BeZnPb2N4 (I-4)

BeZnPb2N4 was built from BeZnGe2N4 (I-4) by replacing Ge by Pb.

Structure relaxed by r2SCAN in the program VASP. Also run on that structure: the hybrid HSE06 (VASP).

Computing times, on virtual CPUs of a shared Intel Xeon server
Method | k-points | One run
r2SCAN (VASP) | 8×8×8 | 6.5 min on 4 CPUs
HSE06 (VASP) | 5×5×5 | 10 min on 16 CPUs
M06-SX (VASP) | 5×5×5 | 9.8 min on 16 CPUs
One run is the wall time to compute the 8-atom cell from scratch, at fixed geometry with those k-points, plus any analysis of its bands, orbitals and charges, which differs between methods.

Spin-orbit coupling is left out of the gap, though the crystal holds Pb. A mobility here is the drift mobility that phonons alone allow, with no impurities, defects or alloy disorder; a Hall mobility can be 0.6 to 2 times that. It is from the Boltzmann equation at the r2SCAN geometry, with bands fitted to a separate HSE06 run and spin–orbit coupling added. The phonons and couplings are PBEsol's, as the program for them takes no meta-GGA. The phonons are adjusted to match the speeds of sound and zone-centre vibrations of r2SCAN (VASP), and PBEsol's permittivity is lowered by a rule tuned to measured ones. In tests with r2SCAN the mobility was 0.7 to 1.2 times the highest measured one for the purest crystals (Si, Ge, GaAs and InP). Across 33 crystals this ratio was typically 1.3, as it was with PBEsol, and between 0.8 and 5 in four cases out of five. A change of under about 10% can be numerical.

Property | Method and value
Band gap (eV) | r2SCAN gives 0.00, HSE06 gives 0.41
Formation energy (eV/atom) | r2SCAN gives 0.175
Volume per atom (Å³) | r2SCAN gives 13.23
Electron mobility at 300 K (mean over directions), in cm²/(V s) | r2SCAN gives 4421

It has no band gap in r2SCAN. The hybrid M06-SX in the program VASP disagrees on the band gap, giving 0.65 eV.

At 0 K, PBEsol in the program VASP finds no imaginary vibration at the zone centre. In r2SCAN it is unstable against its elements.

The crystal is tetragonal (I-4). Its primitive cell in fractional coordinates:
a, b, c = 5.827, 5.827, 5.827 Å; α, β, γ = 132.41°, 132.41°, 69.58°
Be 0.25 0.75 0.5
N 0.1386 0.6666 0.0745
N 0.3334 0.4079 0.472
N 0.5921 0.0641 0.9255
N 0.9359 0.8614 0.528
Zn 0 0 0
Pb 0.5 0.5 0
Pb 0.75 0.25 0.5